Computed properties of Ba7FeBi2O2 (I4/mmm)

Ba7FeBi2O2 was derived from Ba7GaBi2O2 (I4/mmm) by replacing Ga by Fe. Under r2SCAN, the cell relaxed in another spin state than its last run found. The relaxed state has a net moment of 4.2 μB per cell, against 4.6, and lies 0.007 eV per cell lower.

How was it computed?
The geometry is from r2SCAN (VASP, 520 eV cutoff) under symmetry constraints. Values from PBEsol (VASP) and the machine-learned potential MACE-MPA-0 follow a separate relaxation.

Computing times, on virtual CPUs of a shared Intel Xeon server
Method | k-points | One run
r2SCAN (VASP) | 6×6×6 | 39 min on 16 CPUs
PBEsol (VASP) | 6×6×6 | 7.8 min on 16 CPUs
TASK (VASP) | 6×6×6 | 32 min on 16 CPUs
MACE-MPA-0 | n/a | under 1 s on 1 CPU
One run is the wall time to compute the 12-atom cell from scratch, at fixed geometry with those k-points, plus any analysis of its bands, orbitals and charges, which differs between methods.

r2SCAN tends to overstate a metal's moments. The spins were started parallel, and another order may lie lower.

Where are the atoms?
The crystal is tetragonal, I4/mmm (No. 139), with a = 5.374 Å, c = 29.418 Å. Its sites are O 4e (0, 0, 0.0955); Fe 2b (0, 0, 1/2); Ba 2a (0, 0, 0), 4e (0, 0, 0.1989), 8g (0, 1/2, 0.0942); Bi 4e (0, 0, 0.3205).

What is known of its stability?
At 0 K, MACE-MPA-0 finds a vibration that is very soft or unstable.

What does the calculation predict?
Property | Method and value
Formation energy (eV/atom) | r2SCAN gives −1.299, PBEsol gives −1.113
Spin moment per atom (μB) | r2SCAN gives 0.39, PBEsol gives 0.10
Volume per atom (Å³) | r2SCAN gives 35.40, PBEsol gives 33.17, MACE-MPA-0 gives 36.52
Bulk modulus (GPa) | MACE-MPA-0 gives 24

It has no band gap in r2SCAN, and the states at the Fermi level are mainly Ba d and Fe d. With 8×8×8 k-points in place of 6×6×6, r2SCAN gives a spin moment per atom of 0.29 μB.